Computed properties of BaCuSn (C2/m)

The starting structure is a calculated one from the Alexandria database (agm002335161).

We optimised the atoms and lattice with plane-wave r2SCAN in our DFT code, keeping the symmetry. We then ran the hybrid HSE06 (our DFT code) on the result. For comparison we relaxed it with PBEsol (our DFT code) and the machine-learned potential SevenNet-0.

Computing times, on virtual CPUs of a shared AMD EPYC server
Method | k-points | One run
r2SCAN (our DFT code) | 9×9×6 | 2.1 min on 2 CPUs
r2SCAN (GPAW) | 9×9×6 | not given
PBEsol (our DFT code) | 9×9×6 | 1.8 min on 1 CPU
rMS-RPBEl (VASP) | 9×9×6 | not given
r2SCAN+SOC (our DFT code) | 9×9×6 | 3 min on 4 CPUs
HSE06 (our DFT code) | 9×9×6 | 1.7 min on 12 CPUs
SevenNet-0 | n/a | under 1 s on 1 CPU
One run is the wall time to compute the 6-atom cell from scratch, at fixed geometry with those k-points, plus any analysis of its bands, orbitals and charges, which differs between methods.

HSE06 tends to make a metal's bands too wide and its moments too large, so a GGA is often nearer to measurement. The density of states is a broadened average over interpolated bands, and can be 20% or more from the value at the Fermi level itself.

The crystal is monoclinic (C2/m). Its primitive cell in POSCAR format:
BaCuSn
1.0
6.6937 -2.2065 0.0268
6.6937 2.2065 0.0268
-1.3679 0 6.0672
Cu Sn Ba
2 2 2
Direct
0.2158 0.2158 0.8968
0.7842 0.7842 0.1032
0.3788 0.3788 0.2151
0.6212 0.6212 0.7849
0.1042 0.1042 0.3047
0.8958 0.8958 0.6953

At 0 K, PBEsol finds no imaginary vibration at the zone centre.

Property | r2SCAN | HSE06 | PBEsol | SevenNet-0
Formation energy (eV/atom) | −0.472 | n/a | −0.421 | −0.474
Volume per atom (Å³) | 29.90 | n/a | 28.34 | 28.53
Bulk modulus (GPa) | n/a | n/a | 32 | 31
Density of states at E_F (states/eV per atom) | 0.58 | 0.49 | 0.59 | n/a
Shear modulus (GPa) | n/a | n/a | 14 | 14
Debye temperature from elasticity (K) | n/a | n/a | 165 | 162
Highest phonon at Γ (cm⁻¹) | n/a | n/a | 222 | 175

It has no band gap in r2SCAN. It has none in HSE06 either.